Relaxed structures: TaMoN

One point defect at a time was put into TaMoN: N vacancy; Ta vacancy. The perfect cell has 24 atoms. Its lattice was held, and the atoms relaxed.

A neutral N vacancy in TaMoN (P4/nmm), 24-atom cell, relaxed in PBE (VASP):
{"group": "I4mm", "cell": {"a": 6.188, "c": 15.683}, "sites": [["Mo", "2a", 0, 0, 0.2993], ["Mo", "2a", 0, 0, 0.7978], ["Mo", "4b", 0, 0.5, 0.298], ["Mo", "8c", 0.2499, 0.2499, 0.7019], ["N", "2a", 0, 0, 0.9381], ["N", "4b", 0, 0.5, 0.4381], ["N", "8c", 0.2496, 0.2496, 0.0628], ["Ta", "2a", 0, 0, 0.0811], ["Ta", "2a", 0, 0, 0.5749], ["Ta", "4b", 0, 0.5, 0.0826], ["Ta", "8c", 0.2495, 0.2495, 0.9188]]}

A neutral Ta vacancy in TaMoN (P4/nmm), 24-atom cell, relaxed in PBE (VASP):
{"group": "I4mm", "cell": {"a": 6.188, "c": 15.683}, "sites": [["Mo", "2a", 0, 0, 0.292], ["Mo", "2a", 0, 0, 0.7984], ["Mo", "4b", 0, 0.5, 0.2964], ["Mo", "8c", 0.2454, 0.2454, 0.7008], ["N", "2a", 0, 0, 0.4327], ["N", "2a", 0, 0, 0.9375], ["N", "4b", 0, 0.5, 0.4369], ["N", "8c", 0.241, 0.241, 0.0627], ["Ta", "2a", 0, 0, 0.087], ["Ta", "4b", 0, 0.5, 0.0804], ["Ta", "8c", 0.2442, 0.2442, 0.422]]}
